CdPb3S2Se2 (Pmm2)

This crystal was built from MgPb3S2Se2 (Pmm2; itself made from PbS by substitution) by replacing Mg by Cd.

We optimised the atoms and lattice with plane-wave r2SCAN in our DFT code, keeping the symmetry. For comparison we relaxed it with the hybrid HSE06 (our DFT code) and PBEsol (our DFT code).

Computing times, on virtual CPUs of a shared AMD EPYC server
Method | k-points | One run
r2SCAN (our DFT code) | 10×7×5 | 3.2 min on 1 CPU
PBEsol (our DFT code) | 10×7×5 | 1.9 min on 1 CPU
SCAN (VASP) | 10×7×5 | not given
HSE06 (our DFT code) | 10×7×5 | 92 s on 12 CPUs
HISS (our DFT code) | 10×7×5 | 85 s on 12 CPUs
One run is the wall time to compute the 8-atom cell from scratch, at fixed geometry with those k-points, plus any analysis of its bands, orbitals and charges, which differs between methods.

Spin-orbit coupling is left out of the properties listed below, though the crystal holds Pb. The formation energy's elemental references include the S8 molecule.

Property | r2SCAN | HSE06 | PBEsol
Band gap (eV) | 0.24 | 0.52 | 0.00
Formation energy (eV/atom) | −0.660 | −0.569 | −0.516
Volume per atom (Å³) | 26.44 | 26.44 | 25.51
Harmonic-mean electron mass (m_e) | n/a | 0.265 | n/a
Highest TO phonon at Γ (cm⁻¹) | 200 | n/a | 199

VdW-DF2 in the program VASP disagrees on the volume per atom, giving 29.65 Å³.

At 0 K, r2SCAN finds it unstable, with imaginary vibration at the zone centre (down to 40i cm⁻¹), though PBEsol finds no imaginary vibration at the zone centre.

The crystal is orthorhombic (Pmm2). Its primitive cell in JSON:
{"lattice_angstrom": [[4.1975, 0.0, 0.0], [0.0, 5.9796, 0.0], [0.0, 0.0, 8.4282]], "species": ["Cd", "S", "S", "Se", "Se", "Pb", "Pb", "Pb"], "fractional": [[0.5, 0.5, 0.236], [0.0, 0.5, 0.0232], [0.5, 0.0, 0.7523], [0.0, 0.5, 0.4817], [0.5, 0.0, 0.2508], [0.0, 0.0, 0.9993], [0.5, 0.5, 0.7523], [0.0, 0.0, 0.5044]]}